Relaxed structures: MoN

The amount of W in MoN was varied, by putting it in place of one Mo atom (site 1 of 2) in cells of 32 and 8 atoms. In each cell the atoms and the lattice relaxed.

MoN (P63/mmc), relaxed in PBE (CP2K):
{"group": "P6_3/mmc", "cell": {"a": 2.866, "c": 11.47}, "sites": [["Mo", "2a", 0, 0, 0], ["Mo", "2b", 0, 0, 0.25], ["N", "4f", "1/3", "2/3", 0.1295]]}

W substituting for Mo (site 1 of 2) in MoN (P63/mmc), 6.25% W, relaxed in r2SCAN (our DFT code):
{"group": "P-6m2", "cell": {"a": 5.693, "c": 11.4}, "sites": [["Mo", "1b", 0, 0, 0.5], ["Mo", "2g", 0, 0, 0.2512], ["Mo", "3j", 0.5006, 0.0012, 0], ["Mo", "3k", 0.0001, 0.5001, 0.5], ["Mo", "6n", 0.0014, 0.5007, 0.2503], ["N", "2h", "1/3", "2/3", 0.3804], ["N", "2i", "2/3", "1/3", 0.1207], ["N", "6n", 0.1654, 0.3308, 0.1187], ["N", "6n", 0.3337, 0.1668, 0.3799], ["W", "1a", 0, 0, 0]]}

W substituting for Mo (site 1 of 2) in MoN (P63/mmc), 6.25% W, relaxed in r2SCAN+SOC (our DFT code):
{"group": "P-6m2", "cell": {"a": 5.693, "c": 11.4}, "sites": [["Mo", "1b", 0, 0, 0.5], ["Mo", "2g", 0, 0, 0.2512], ["Mo", "3j", 0.5006, 0.0012, 0], ["Mo", "3k", 0.0001, 0.5001, 0.5], ["Mo", "6n", 0.0014, 0.5007, 0.2503], ["N", "2h", "1/3", "2/3", 0.3804], ["N", "2i", "2/3", "1/3", 0.1207], ["N", "6n", 0.1654, 0.3308, 0.1187], ["N", "6n", 0.3337, 0.1668, 0.3799], ["W", "1a", 0, 0, 0]]}

W substituting for Mo (site 1 of 2) in MoN (P63/mmc), 25% W, relaxed in r2SCAN (our DFT code):
8
Lattice="2.8464 0 0 -1.4232 2.4651 0 0 0 11.4411" pbc="T T T"
N 0 1.643 1.518
W 0 0 2.86
N 0 1.643 4.203
Mo 0 0 5.748
N 1.423 0.822 7.204
Mo 0 0 8.581
N 1.423 0.822 9.958
Mo 0 0 11.414

W substituting for Mo (site 1 of 2) in MoN (P63/mmc), 25% W, relaxed in LDA (Quantum ESPRESSO):
8
Lattice="2.8203 0 0 -1.4102 2.4425 0 0 0 11.2748" pbc="T T T"
N 0 1.628 1.47
W 0 0 2.819
N 0 1.628 4.168
Mo 0 0 5.66
N 1.41 0.814 7.09
Mo 0 0 8.456
N 1.41 0.814 9.822
Mo 0 0 11.253

W substituting for Mo (site 1 of 2) in MoN (P63/mmc), 25% W, relaxed in r2SCAN+SOC (our DFT code):
8
Lattice="2.8462 0 0 -1.4231 2.4649 0 0 0 11.4407" pbc="T T T"
N 0 1.643 1.517
W 0 0 2.86
N 0 1.643 4.203
Mo 0 0 5.747
N 1.423 0.822 7.203
Mo 0 0 8.581
N 1.423 0.822 9.958
Mo 0 0 11.414

W substituting for Mo (site 1 of 2) in MoN (P63/mmc), 25% W, relaxed in PBE (CP2K):
8
Lattice="2.8631 0 0 -1.4315 2.4795 0 0 0 11.5027" pbc="T T T"
N 0 1.653 1.536
W 0 0 2.876
N 0 1.653 4.216
Mo 0 0 5.775
N 1.432 0.826 7.231
Mo 0 0 8.627
N 1.432 0.826 10.023
Mo 0 0 11.48
